Cd3Zn3SeTe5 (P3m1)

The starting structure is that of CdTe (P6_3mc), with 1/6 of the Te replaced by Se and 1/2 of the Cd replaced by Zn in one ordered arrangement.

Method
We optimised the atoms and lattice with plane-wave r2SCAN in VASP, keeping the symmetry. We then ran the hybrid PBE0@PBE (GPAW) on the result. For comparison we relaxed it with PBEsol (GPAW).

Computing times, on virtual CPUs of a shared Intel Xeon server
Method | k-points | One run
r2SCAN (VASP) | 8×8×2 | not given
r2SCAN (GPAW) | 8×8×2 | 33 min on 8 CPUs
PBEsol (GPAW) | 8×8×2 | 5.7 min on 4 CPUs
r2SCAN+rVV10 (VASP) | 8×8×2 | not given
PBE0@PBE (GPAW) | 5×5×1 | 3.4 min on 4 CPUs
One run is the wall time to compute the 12-atom cell from scratch, at fixed geometry with those k-points, plus any analysis of its bands, orbitals and charges, which differs between methods.

Spin-orbit coupling is left out of the properties listed below, though the crystal holds Te.

Structure
The crystal is trigonal (P3m1). Its primitive cell in POSCAR format:
Cd3Zn3SeTe5
1.0
2.2059 -3.8207 0
-4.4118 0 0
0 0 -21.9598
Zn Se Cd Te
3 1 3 5
Direct
0 0 0.816
0.6667 0.3333 0.6738
0 0 0.5147
0 0 0.7038
0.6667 0.3333 0.9835
0.6667 0.3333 0.3427
0 0 0.1632
0.6667 0.3333 0.8551
0.6667 0.3333 0.553
0 0 0.3942
0.6667 0.3333 0.2147
0 0 0.0352

Cd has 4 Te at 2.79 to 2.82 Å.

Properties
Property | r2SCAN | PBE0@PBE | PBEsol
Band gap (eV) | 0.75 | 1.67 | 0.28
Formation energy (eV/atom) | −0.557 | n/a | −0.389
Volume per atom (Å³) | 30.85 | n/a | 29.82
Harmonic-mean electron mass (m_e) | 0.128 | n/a | n/a
Harmonic-mean hole mass (m_e) | 0.29 | n/a | n/a

In r2SCAN the gap is direct; the valence edge is mainly Te p.

Stability
At 0 K, the machine-learned potential PET-MAD-S 1.6 finds no imaginary vibration in a supercell of 48 atoms.